Monoclinic SrC2N2O2 from first principles

SrC2N2O2 was derived from SrC2N2S2 (C2/c) by replacing S by O.

Structure relaxed by PBEsol in the program VASP. Also run on that structure: the hybrid HSE06@PBE (GPAW). Relaxed separately: the machine-learned potential SevenNet-l3i5.

Computing times, on virtual CPUs of a shared server
Method | k-points | One run
PBEsol (VASP) | 5×5×3 | not given
HSE06@PBE (GPAW) | 3×3×2 | 2.3 min on 4 CPUs
SevenNet-l3i5 | n/a | under 1 s on 1 CPU
One run is the wall time to compute the 14-atom cell from scratch, at fixed geometry with those k-points, plus any analysis of its bands, orbitals and charges, which differs between methods.

The formation energy's elemental references include diamond-cubic C. In PBEsol, the valence edge lies off the points of symmetry and was only roughly located, which at times puts the hole mass 10% or more off.

The crystal is monoclinic, C2/c (No. 15), with a = 8.379 Å, b = 5.957 Å, c = 8.027 Å, β = 90.9°. Its sites are C 8f (0.127, 0.389, 0.386); N 8f (0.059, 0.237, 0.451); O 8f (0.304, 0.041, 0.185); Sr 4e (0, 0.099, 3/4). Sr has 4 N at 2.59 to 2.62 and 4 O at 2.74 to 2.75 Å.

At 0 K, SevenNet-l3i5 finds no imaginary vibration in a supercell of 56 atoms.

Property | Method and value
Band gap (eV) | PBEsol gives 5.14, HSE06@PBE gives 6.65
Formation energy (eV/atom) | PBEsol gives −1.173, SevenNet-l3i5 gives −1.180
Volume per atom (Å³) | PBEsol gives 14.31, SevenNet-l3i5 gives 15.41
Bulk modulus (GPa) | SevenNet-l3i5 gives 31
Harmonic-mean electron mass (m_e) | PBEsol gives 0.641
Harmonic-mean hole mass (m_e) | PBEsol gives 1.96

In PBEsol the gap is indirect; the valence edge is mainly N p and O p; the conduction edge is mainly O s and N s.